Crystal record: Ta3NbMo2C6 (P3m1)

Ta3NbMo2C6 was derived from Ta3NbTi2C6 (P3m1; itself made from TaC by substitution) by replacing Ti by Mo.

r2SCAN: meta-GGA DFT (our DFT code), gave the structure
HSE06: hybrid DFT (our DFT code), relaxed for itself
PBEsol: plane-wave DFT (our DFT code), relaxed for itself

Computing times, on virtual CPUs of a shared AMD EPYC server
Method | k-points | One run
r2SCAN (our DFT code) | 11×11×2 | 34 s on 1 CPU
PBEsol (our DFT code) | 11×11×2 | 28 s on 1 CPU
TPSS (VASP) | 11×11×2 | not given
HSE06 (our DFT code) | 10×10×2 | 58 s on 4 CPUs
HISS (our DFT code) | 10×10×2 | 66 s on 4 CPUs
One run is the wall time to compute the 12-atom cell from scratch, at fixed geometry with those k-points, plus any analysis of its bands, orbitals and charges, which differs between methods.

A machine-learned potential finds that this structure, once disturbed, distorts and gains at least 11 meV per atom. The formation energy's elemental references include diamond-cubic C. HSE06 tends to make a metal's bands too wide and its moments too large, so a GGA is often nearer to measurement. The density of states is a broadened average over interpolated bands, and can be 20% or more from the value at the Fermi level itself.

Trigonal, P3m1 (No. 156), with a = 3.140 Å, c = 15.296 Å
C 1c (2/3, 1/3, 0.0837), 1a (0, 0, 0.2535), 1b (1/3, 2/3, 0.4179), 1c (2/3, 1/3, 0.5823), 1a (0, 0, 0.7482), 1b (1/3, 2/3, 0.9145)
Mo 1c (2/3, 1/3, 0.3356), 1b (1/3, 2/3, 0.6665)
Nb 1b (1/3, 2/3, 0.1681)
Ta 1a (0, 0, 0.0006), 1a (0, 0, 0.4995), 1c (2/3, 1/3, 0.8297)

At 0 K, PBEsol finds no imaginary vibration at the zone centre, though the machine-learned potential PET-OMAD-S finds it unstable, with imaginary vibration in a supercell of 48 atoms (down to 174i cm⁻¹).

Formation energy (eV/atom): r2SCAN gives −0.453, HSE06 gives −0.426, PBEsol gives −0.422
Volume per atom (Å³): r2SCAN gives 10.88, HSE06 gives 10.72, PBEsol gives 10.69
Bulk modulus (GPa): PBEsol gives 344
Density of states within 0.4 eV of E_F (states/eV per atom): r2SCAN gives 0.39, HSE06 gives 0.32, PBEsol gives 0.40

It has no band gap in r2SCAN, and the states at the Fermi level are mainly Mo d, Ta d and C p. It has none in HSE06 or HISS either.